Relaxed structures: Ta2C

In Ta2C, a fraction x of the Ta atoms was replaced by Zr. Every composition used one cell of 12 atoms with 8 of these sites, and the atoms and the lattice relaxed.

Ta2C (P-3m1), relaxed in MS-PBEl (VASP):
{"group": "P-3m1", "cell": {"a": 3.106, "c": 4.933}, "sites": [["C", "1a", 0, 0, 0], ["Ta", "2d", "1/3", "2/3", 0.2529]]}

Ta2C (P-3m1), relaxed in r2SCAN+SOC (our DFT code):
{"group": "P-3m1", "cell": {"a": 3.109, "c": 4.943}, "sites": [["C", "1a", 0, 0, 0], ["Ta", "2d", "1/3", "2/3", 0.2531]]}

Ta2C (P-3m1), relaxed in HSE12s (our DFT code):
{"group": "P-3m1", "cell": {"a": 3.101, "c": 4.936}, "sites": [["C", "1a", 0, 0, 0], ["Ta", "2d", "1/3", "2/3", 0.7482]]}

ZrTa7C4 (P3m1), relaxed in r2SCAN+SOC (our DFT code):
{"group": "P3m1", "cell": {"a": 6.262, "c": 4.995}, "sites": [["C", "1c", "2/3", "1/3", 0.9975], ["C", "3d", 0.1635, 0.3269, 0.0044], ["Ta", "1a", 0, 0, 0.2631], ["Ta", "3d", 0.3327, 0.1663, 0.7496], ["Ta", "3d", 0.501, 0.0019, 0.2473], ["Zr", "1b", "1/3", "2/3", 0.7357]]}

Zr5Ta3C4 (Cm), relaxed in PBEsol (our DFT code):
{"group": "Cm", "cell": {"a": 11.164, "b": 6.465, "c": 5.419, "beta": 108.36}, "sites": [["C", "2a", 0.4978, 0.5, 0.0067], ["C", "2a", 0.4992, 0, 0.9962], ["C", "4b", 0.2527, 0.2545, 0.0058], ["Ta", "2a", 0.1319, 0.5, 0.7863], ["Ta", "2a", 0.3697, 0, 0.2159], ["Ta", "2a", 0.3704, 0.5, 0.221], ["Zr", "2a", 0.1272, 0, 0.7675], ["Zr", "4b", 0.1188, 0.2527, 0.2573], ["Zr", "4b", 0.3803, 0.2513, 0.74]]}

Zr5Ta3C4 (Cm), relaxed in MS-PBEl (VASP):
{"group": "Cm", "cell": {"a": 11.239, "b": 6.516, "c": 5.451, "beta": 107.89}, "sites": [["C", "2a", 0.0008, 0, 0.0042], ["C", "2a", 0.0023, 0.5, 0.9936], ["C", "4b", 0.247, 0.2547, 0.9933], ["Ta", "2a", 0.1304, 0.5, 0.7812], ["Ta", "2a", 0.1315, 0, 0.7873], ["Ta", "2a", 0.3667, 0.5, 0.2105], ["Zr", "2a", 0.3718, 0, 0.2305], ["Zr", "4b", 0.1188, 0.2513, 0.2603], ["Zr", "4b", 0.3825, 0.253, 0.7427]]}

Zr5Ta3C4 (Cm), relaxed in r2SCAN+SOC (our DFT code):
{"group": "Cm", "cell": {"a": 11.236, "b": 6.521, "c": 5.451, "beta": 107.57}, "sites": [["C", "2a", 0.0007, 0, 0.004], ["C", "2a", 0.0025, 0.5, 0.9938], ["C", "4b", 0.2469, 0.2549, 0.9927], ["Ta", "2a", 0.1307, 0.5, 0.7821], ["Ta", "2a", 0.132, 0, 0.7876], ["Ta", "2a", 0.3663, 0.5, 0.2103], ["Zr", "2a", 0.3714, 0, 0.2305], ["Zr", "4b", 0.1181, 0.2513, 0.2615], ["Zr", "4b", 0.3832, 0.2529, 0.7416]]}

Zr5Ta3C4 (Cm), relaxed in HSE12s (our DFT code):
{"group": "Cm", "cell": {"a": 11.184, "b": 6.508, "c": 5.434, "beta": 107.31}, "sites": [["C", "2a", 0.0007, 0, 0.0042], ["C", "2a", 0.0022, 0.5, 0.9937], ["C", "4b", 0.2472, 0.2547, 0.9933], ["Ta", "2a", 0.1314, 0.5, 0.7828], ["Ta", "2a", 0.1329, 0, 0.789], ["Ta", "2a", 0.3655, 0.5, 0.2091], ["Zr", "2a", 0.3706, 0, 0.2288], ["Zr", "4b", 0.1173, 0.2514, 0.2584], ["Zr", "4b", 0.3839, 0.253, 0.7444]]}

Zr5Ta3C4 (Cm), relaxed in HSE06 (our DFT code):
{"group": "Cm", "cell": {"a": 11.19, "b": 6.513, "c": 5.43, "beta": 107.26}, "sites": [["C", "2a", 0.0008, 0, 0.0044], ["C", "2a", 0.0022, 0.5, 0.9936], ["C", "4b", 0.2472, 0.2547, 0.9934], ["Ta", "2a", 0.1314, 0.5, 0.7822], ["Ta", "2a", 0.1329, 0, 0.7884], ["Ta", "2a", 0.3655, 0.5, 0.2098], ["Zr", "2a", 0.3705, 0, 0.2292], ["Zr", "4b", 0.1172, 0.2514, 0.2588], ["Zr", "4b", 0.384, 0.253, 0.744]]}

Zr3TaC2 (P-3m1), relaxed in PBEsol (our DFT code):
{"group": "P-3m1", "cell": {"a": 6.463, "c": 5.263}, "sites": [["C", "1a", 0, 0, 0], ["C", "3e", 0, 0.5, 0], ["Ta", "2d", "1/3", "2/3", 0.7902], ["Zr", "6i", 0.1664, 0.3329, 0.2508]]}

Zr3TaC2 (P-3m1), relaxed in r2SCAN+SOC (our DFT code):
{"group": "P-3m1", "cell": {"a": 6.53, "c": 5.307}, "sites": [["C", "1a", 0, 0, 0], ["C", "3e", 0, 0.5, 0], ["Ta", "2d", "1/3", "2/3", 0.7931], ["Zr", "6i", 0.1663, 0.3326, 0.2502]]}

Zr2C (P-3m1), relaxed in MS-PBEl (VASP):
{"group": "P-3m1", "cell": {"a": 3.328, "c": 5.455}, "sites": [["C", "1a", 0, 0, 0], ["Zr", "2d", "1/3", "2/3", 0.768]]}

Zr2C (P-3m1), relaxed in r2SCAN+SOC (our DFT code):
{"group": "P-3m1", "cell": {"a": 3.331, "c": 5.451}, "sites": [["C", "1a", 0, 0, 0], ["Zr", "2d", "1/3", "2/3", 0.2323]]}

Zr2C (P-3m1), relaxed in HSE12s (our DFT code):
{"group": "P-3m1", "cell": {"a": 3.316, "c": 5.454}, "sites": [["C", "1a", 0, 0, 0], ["Zr", "2d", "1/3", "2/3", 0.7702]]}
